Relaxed structures: MgSiO3

In MgSiO3, one Mg atom in 12 was replaced by Cr, Nb or Ta. All runs used one cell of 60 atoms, in which the atoms and the lattice relaxed.

Cr substituting for Mg in MgSiO3 (Cmcm), 1 in 12, spin-polarized, relaxed in HSE06:
{"group": "Imm2", "cell": {"a": 8.039, "b": 13.33, "c": 9.116}, "sites": [["Cr", "2a", 0, 0, 0.0706], ["Mg", "2b", 0, 0.5, 0.0731], ["Mg", "4c", 0.1665, 0, 0.5731], ["Mg", "4c", 0.1669, 0.5, 0.573], ["Mg", "4d", 0, 0.2504, 0.5935], ["Mg", "8e", 0.1666, 0.2496, 0.0939], ["O", "2a", 0, 0, 0.4066], ["O", "2b", 0, 0.5, 0.4062], ["O", "4c", 0.1656, 0, 0.9045], ["O", "4c", 0.1666, 0.5, 0.9072], ["O", "4d", 0, 0.0973, 0.707], ["O", "4d", 0, 0.1562, 0.9552], ["O", "4d", 0, 0.25, 0.2609], ["O", "4d", 0, 0.3475, 0.9592], ["O", "4d", 0, 0.403, 0.7084], ["O", "8e", 0.1666, 0.4028, 0.2079], ["O", "8e", 0.1668, 0.1532, 0.4598], ["O", "8e", 0.1668, 0.2503, 0.7598], ["O", "8e", 0.1671, 0.3475, 0.4586], ["O", "8e", 0.1685, 0.0979, 0.2101], ["Si", "4d", 0, 0.125, 0.3341], ["Si", "4d", 0, 0.3751, 0.3333], ["Si", "8e", 0.1663, 0.3751, 0.8342], ["Si", "8e", 0.1665, 0.1264, 0.8319]]}

Cr substituting for Mg in MgSiO3 (Cmcm), 1 in 12, spin-polarized, relaxed in PBEsol:
{"group": "Imm2", "cell": {"a": 8.074, "b": 13.377, "c": 9.14}, "sites": [["Cr", "2a", 0, 0, 0.0695], ["Mg", "2b", 0, 0.5, 0.0735], ["Mg", "4c", 0.1665, 0, 0.5734], ["Mg", "4c", 0.1677, 0.5, 0.5739], ["Mg", "4d", 0, 0.2502, 0.5928], ["Mg", "8e", 0.1666, 0.2494, 0.0936], ["O", "2a", 0, 0, 0.4066], ["O", "2b", 0, 0.5, 0.4067], ["O", "4c", 0.1644, 0, 0.9054], ["O", "4c", 0.1666, 0.5, 0.9072], ["O", "4d", 0, 0.0974, 0.7062], ["O", "4d", 0, 0.1563, 0.956], ["O", "4d", 0, 0.2501, 0.2608], ["O", "4d", 0, 0.3476, 0.9603], ["O", "4d", 0, 0.4029, 0.7076], ["O", "8e", 0.1668, 0.1531, 0.4605], ["O", "8e", 0.1668, 0.4029, 0.2074], ["O", "8e", 0.1668, 0.2503, 0.7597], ["O", "8e", 0.1673, 0.3475, 0.4595], ["O", "8e", 0.1683, 0.0979, 0.2089], ["Si", "4d", 0, 0.1246, 0.3334], ["Si", "4d", 0, 0.3751, 0.3335], ["Si", "8e", 0.1663, 0.3752, 0.8343], ["Si", "8e", 0.1664, 0.1267, 0.8319]]}

Cr substituting for Mg in MgSiO3 (Cmcm), 1 in 12, spin-polarized, relaxed in r2SCAN:
{"group": "Imm2", "cell": {"a": 8.054, "b": 13.353, "c": 9.124}, "sites": [["Cr", "2a", 0, 0, 0.0705], ["Mg", "2b", 0, 0.5, 0.0735], ["Mg", "4c", 0.1665, 0, 0.5735], ["Mg", "4c", 0.1672, 0.5, 0.5736], ["Mg", "4d", 0, 0.2504, 0.5929], ["Mg", "8e", 0.1666, 0.2494, 0.0935], ["O", "2a", 0, 0, 0.4067], ["O", "2b", 0, 0.5, 0.4065], ["O", "4c", 0.1655, 0, 0.9047], ["O", "4c", 0.1666, 0.5, 0.9074], ["O", "4d", 0, 0.0973, 0.7066], ["O", "4d", 0, 0.1562, 0.9554], ["O", "4d", 0, 0.2501, 0.2607], ["O", "4d", 0, 0.3475, 0.9596], ["O", "4d", 0, 0.403, 0.7081], ["O", "8e", 0.1666, 0.4029, 0.2077], ["O", "8e", 0.1668, 0.1532, 0.4601], ["O", "8e", 0.1668, 0.2502, 0.7597], ["O", "8e", 0.1672, 0.3474, 0.4589], ["O", "8e", 0.1686, 0.0979, 0.2098], ["Si", "4d", 0, 0.1249, 0.3339], ["Si", "4d", 0, 0.3751, 0.3334], ["Si", "8e", 0.1663, 0.3752, 0.8343], ["Si", "8e", 0.1665, 0.1265, 0.8318]]}

Nb substituting for Mg in MgSiO3 (Cmcm), 1 in 12, spin-polarized, relaxed in HSE06:
{"group": "Imm2", "cell": {"a": 8.053, "b": 13.306, "c": 9.229}, "sites": [["Mg", "2b", 0, 0.5, 0.0743], ["Mg", "4c", 0.1667, 0, 0.5741], ["Mg", "4c", 0.1707, 0.5, 0.5654], ["Mg", "4d", 0, 0.2519, 0.5958], ["Mg", "8e", 0.1672, 0.2503, 0.0967], ["Nb", "2a", 0, 0, 0.0626], ["O", "2a", 0, 0, 0.4125], ["O", "2b", 0, 0.5, 0.4024], ["O", "4c", 0.1658, 0.5, 0.9098], ["O", "4c", 0.1694, 0, 0.8834], ["O", "4d", 0, 0.1002, 0.703], ["O", "4d", 0, 0.1478, 0.9565], ["O", "4d", 0, 0.2506, 0.2639], ["O", "4d", 0, 0.3447, 0.9591], ["O", "4d", 0, 0.4023, 0.7112], ["O", "8e", 0.164, 0.4012, 0.2047], ["O", "8e", 0.1657, 0.0994, 0.2184], ["O", "8e", 0.1664, 0.2499, 0.762], ["O", "8e", 0.168, 0.1548, 0.4633], ["O", "8e", 0.1684, 0.3497, 0.457], ["Si", "4d", 0, 0.1256, 0.34], ["Si", "4d", 0, 0.375, 0.3321], ["Si", "8e", 0.1665, 0.375, 0.8366], ["Si", "8e", 0.1687, 0.1257, 0.8264]]}

Nb substituting for Mg in MgSiO3 (Cmcm), 1 in 12, spin-polarized, relaxed in PBEsol:
{"group": "Imm2", "cell": {"a": 8.091, "b": 13.347, "c": 9.256}, "sites": [["Mg", "2b", 0, 0.5, 0.0747], ["Mg", "4c", 0.1667, 0, 0.5744], ["Mg", "4c", 0.1707, 0.5, 0.566], ["Mg", "4d", 0, 0.252, 0.5951], ["Mg", "8e", 0.1671, 0.2497, 0.0962], ["Nb", "2a", 0, 0, 0.0621], ["O", "2a", 0, 0, 0.4127], ["O", "2b", 0, 0.5, 0.4026], ["O", "4c", 0.1658, 0.5, 0.9097], ["O", "4c", 0.1688, 0, 0.8841], ["O", "4d", 0, 0.1005, 0.7022], ["O", "4d", 0, 0.1472, 0.9578], ["O", "4d", 0, 0.2506, 0.2638], ["O", "4d", 0, 0.3446, 0.9599], ["O", "4d", 0, 0.4024, 0.7103], ["O", "8e", 0.164, 0.4013, 0.2041], ["O", "8e", 0.1649, 0.0992, 0.2174], ["O", "8e", 0.1664, 0.2501, 0.7619], ["O", "8e", 0.1682, 0.1546, 0.4641], ["O", "8e", 0.1684, 0.3497, 0.4578], ["Si", "4d", 0, 0.1254, 0.34], ["Si", "4d", 0, 0.3749, 0.3322], ["Si", "8e", 0.1665, 0.375, 0.8366], ["Si", "8e", 0.169, 0.1258, 0.8262]]}

Nb substituting for Mg in MgSiO3 (Cmcm), 1 in 12, spin-polarized, relaxed in r2SCAN:
{"group": "Imm2", "cell": {"a": 8.07, "b": 13.329, "c": 9.243}, "sites": [["Mg", "2b", 0, 0.5, 0.0747], ["Mg", "4c", 0.1667, 0, 0.5744], ["Mg", "4c", 0.1706, 0.5, 0.566], ["Mg", "4d", 0, 0.2521, 0.5953], ["Mg", "8e", 0.1672, 0.25, 0.0962], ["Nb", "2a", 0, 0, 0.0629], ["O", "2a", 0, 0, 0.4128], ["O", "2b", 0, 0.5, 0.4025], ["O", "4c", 0.1658, 0.5, 0.91], ["O", "4c", 0.1694, 0, 0.8831], ["O", "4d", 0, 0.1002, 0.7026], ["O", "4d", 0, 0.1481, 0.9564], ["O", "4d", 0, 0.2507, 0.2639], ["O", "4d", 0, 0.3447, 0.9593], ["O", "4d", 0, 0.4024, 0.7109], ["O", "8e", 0.1639, 0.4013, 0.2044], ["O", "8e", 0.1656, 0.0995, 0.2186], ["O", "8e", 0.1664, 0.2499, 0.7617], ["O", "8e", 0.168, 0.1549, 0.4637], ["O", "8e", 0.1685, 0.3497, 0.4572], ["Si", "4d", 0, 0.1257, 0.3404], ["Si", "4d", 0, 0.375, 0.3321], ["Si", "8e", 0.1665, 0.375, 0.8367], ["Si", "8e", 0.1688, 0.1257, 0.8261]]}

Ta substituting for Mg in MgSiO3 (Cmcm), 1 in 12, spin-polarized, relaxed in HSE06:
{"group": "Imm2", "cell": {"a": 8.05, "b": 13.307, "c": 9.249}, "sites": [["Mg", "2b", 0, 0.5, 0.0742], ["Mg", "4c", 0.1668, 0, 0.5747], ["Mg", "4c", 0.1708, 0.5, 0.5635], ["Mg", "4d", 0, 0.2524, 0.5962], ["Mg", "8e", 0.1671, 0.2501, 0.0968], ["O", "2a", 0, 0, 0.4143], ["O", "2b", 0, 0.5, 0.4013], ["O", "4c", 0.1659, 0.5, 0.9101], ["O", "4c", 0.167, 0, 0.8811], ["O", "4d", 0, 0.1011, 0.7024], ["O", "4d", 0, 0.1472, 0.9565], ["O", "4d", 0, 0.2509, 0.2643], ["O", "4d", 0, 0.3446, 0.959], ["O", "4d", 0, 0.4024, 0.7115], ["O", "8e", 0.1638, 0.0992, 0.2199], ["O", "8e", 0.164, 0.4012, 0.2044], ["O", "8e", 0.1667, 0.2502, 0.762], ["O", "8e", 0.1683, 0.1552, 0.4638], ["O", "8e", 0.1685, 0.3501, 0.4564], ["Si", "4d", 0, 0.1258, 0.3416], ["Si", "4d", 0, 0.3749, 0.3317], ["Si", "8e", 0.1667, 0.3751, 0.8368], ["Si", "8e", 0.1689, 0.1259, 0.8257], ["Ta", "2a", 0, 0, 0.0616]]}

Ta substituting for Mg in MgSiO3 (Cmcm), 1 in 12, spin-polarized, relaxed in PBEsol:
{"group": "Imm2", "cell": {"a": 8.093, "b": 13.349, "c": 9.272}, "sites": [["Mg", "2b", 0, 0.5, 0.0745], ["Mg", "4c", 0.1667, 0, 0.5749], ["Mg", "4c", 0.1704, 0.5, 0.5644], ["Mg", "4d", 0, 0.2526, 0.5955], ["Mg", "8e", 0.167, 0.2496, 0.0963], ["O", "2a", 0, 0, 0.4142], ["O", "2b", 0, 0.5, 0.4016], ["O", "4c", 0.1659, 0.5, 0.9098], ["O", "4c", 0.1665, 0, 0.8827], ["O", "4d", 0, 0.1013, 0.7018], ["O", "4d", 0, 0.1464, 0.9582], ["O", "4d", 0, 0.2509, 0.264], ["O", "4d", 0, 0.3445, 0.9597], ["O", "4d", 0, 0.4024, 0.7105], ["O", "8e", 0.1628, 0.0989, 0.2184], ["O", "8e", 0.1641, 0.4013, 0.2039], ["O", "8e", 0.1667, 0.2505, 0.7618], ["O", "8e", 0.1685, 0.35, 0.4573], ["O", "8e", 0.1686, 0.155, 0.4644], ["Si", "4d", 0, 0.1257, 0.3415], ["Si", "4d", 0, 0.3749, 0.3318], ["Si", "8e", 0.1667, 0.3752, 0.8367], ["Si", "8e", 0.1692, 0.126, 0.8257], ["Ta", "2a", 0, 0, 0.0617]]}

Ta substituting for Mg in MgSiO3 (Cmcm), 1 in 12, spin-polarized, relaxed in r2SCAN:
{"group": "Imm2", "cell": {"a": 8.066, "b": 13.328, "c": 9.261}, "sites": [["Mg", "2a", 0, 0, 0.592], ["Mg", "4c", 0.1667, 0.5, 0.0916], ["Mg", "4c", 0.1709, 0, 0.1024], ["Mg", "4d", 0, 0.2474, 0.071], ["Mg", "8e", 0.167, 0.2502, 0.5704], ["O", "2a", 0, 0, 0.2651], ["O", "2b", 0, 0.5, 0.2522], ["O", "4c", 0.1659, 0, 0.7564], ["O", "4c", 0.1669, 0.5, 0.7856], ["O", "4d", 0, 0.0975, 0.9555], ["O", "4d", 0, 0.1555, 0.7075], ["O", "4d", 0, 0.249, 0.4025], ["O", "4d", 0, 0.3526, 0.71], ["O", "4d", 0, 0.3989, 0.9647], ["O", "8e", 0.1637, 0.4008, 0.4468], ["O", "8e", 0.164, 0.0987, 0.4625], ["O", "8e", 0.1667, 0.2498, 0.9049], ["O", "8e", 0.1684, 0.3447, 0.2024], ["O", "8e", 0.1686, 0.1499, 0.2099], ["Si", "4d", 0, 0.125, 0.3349], ["Si", "4d", 0, 0.3741, 0.3248], ["Si", "8e", 0.1667, 0.1249, 0.8298], ["Si", "8e", 0.169, 0.3741, 0.8413], ["Ta", "2b", 0, 0.5, 0.6049]]}
